Tetragonal Mo10CuRhAl4 from first principles

Mo10CuRhAl4 was built from Mo5CuAl2 (P-4m2; itself made from Mo3Al by substitution) by replacing 50% of the Cu by Rh in an ordered pattern.

How was it computed?
r2SCAN: meta-GGA DFT (VASP), gave the structure
PBEsol: plane-wave DFT (Quantum ESPRESSO), relaxed for itself
PET-OMAD-S: machine-learned potential, relaxed for itself
optPBE-vdW: plane-wave DFT (VASP), at the r2SCAN geometry

Computing times, on virtual CPUs of a shared Intel Xeon server
Method | k-points | One run
r2SCAN (VASP) | 6×6×6 | not given
r2SCAN (GPAW) | 6×6×6 | 8 min on 8 CPUs
PBEsol (Quantum ESPRESSO) | 6×6×6 | not given
optPBE-vdW (VASP) | 6×6×6 | not given
PET-OMAD-S | n/a | under 1 s on 1 CPU
One run is the wall time to compute the 16-atom cell from scratch, at fixed geometry with those k-points, plus any analysis of its bands, orbitals and charges, which differs between methods.

optPBE-vdW is a nonlocal van der Waals functional whose exchange was fitted to molecular dimers. The density of states is a broadened average over interpolated bands, and can be 20% or more from the value at the Fermi level itself.

Where are the atoms?
Tetragonal, I-42m (No. 121), with a = 6.907 Å, c = 10.053 Å
Al 8i (0.250, 0.250, 0.1160)
Rh 2a (0, 0, 0)
Cu 2b (0, 0, 1/2)
Mo 16j (0.124, 0.372, 0.3682), 4e (0, 0, 0.2513)

What is known of its stability?
At 0 K, PET-OMAD-S finds no imaginary vibration at the zone centre. Its r2SCAN energy of mixing from Mo5CuAl2 and Mo5RhAl2 in the P-4m2 structure is −6 meV/atom.

What does the calculation predict?
Method | Formation energy (eV/atom) | Volume per atom (Å³) | Bulk modulus (GPa) | Density of states within 0.4 eV of E_F (states/eV per atom)
r2SCAN | −0.142 | 14.99 | n/a | 0.58
PBEsol | −0.126 | 14.69 | n/a | 0.62
PET-OMAD-S | −0.125 | 14.69 | 220 | n/a
optPBE-vdW | n/a | n/a | n/a | 0.63

It has no band gap in r2SCAN, and the states at the Fermi level are mainly Mo d.